Monoclinic Ge11C3 from first principles

This crystal was derived from Ge11Si3 (Cm; itself made from Ge by substitution) by replacing Si by C.

Our DFT code relaxed the cell in r2SCAN, with our DFT code's soft PAW datasets, plane waves to 500 eV, Gaussian smearing of 0.1 eV. A copy was also relaxed with the machine-learned potential PET-OMAD-S.

Computing times, on virtual CPUs of a shared Intel Xeon (Granite Rapids) server
Method | k-points | One run
r2SCAN (our DFT code) | 7×7×2 | 3.6 min on 2 CPUs
r2SCAN (GPAW) | 7×7×2 | not given
PET-OMAD-S | n/a | under 1 s on 1 CPU
One run is the wall time to compute the 14-atom cell from scratch, at fixed geometry with those k-points, plus any analysis of its bands, orbitals and charges, which differs between methods.

The formation energy's elemental references include diamond-cubic C.

data_Ge11C3
_symmetry_space_group_name_H-M 'Cm'
_symmetry_Int_Tables_number 8
_cell_length_a 12.129
_cell_length_b 3.665
_cell_length_c 11.152
_cell_angle_alpha 90
_cell_angle_beta 95.58
_cell_angle_gamma 90
loop_
_atom_site_label
_atom_site_fract_x
_atom_site_fract_y
_atom_site_fract_z
C1 0.5627 0 0.2729
C2 0.899 0 0.8449
C3 0.189 0 0.9563
Ge1 0.0216 0 0.9854
Ge2 0.4755 0 0.1112
Ge3 0.2722 0 0.1205
Ge4 0.7213 0 0.2424
Ge5 0.0341 0 0.3597
Ge6 0.8509 0 0.4209
Ge7 0.3255 0 0.551
Ge8 0.1311 0 0.5625
Ge9 0.6084 0 0.6926
Ge10 0.4231 0 0.7536
Ge11 0.7357 0 0.876

Property | r2SCAN | PET-OMAD-S
Formation energy (eV/atom) | 0.397 | 0.372
Volume per atom (Å³) | 17.62 | 17.45
Bulk modulus (GPa) | n/a | 95

It has no band gap in r2SCAN. The tight-binding model GFN1-xTB disagrees on the volume per atom, giving 18.88 Å³.

At 0 K, PET-OMAD-S finds no imaginary vibration in a supercell of 56 atoms. In r2SCAN it is unstable against its elements.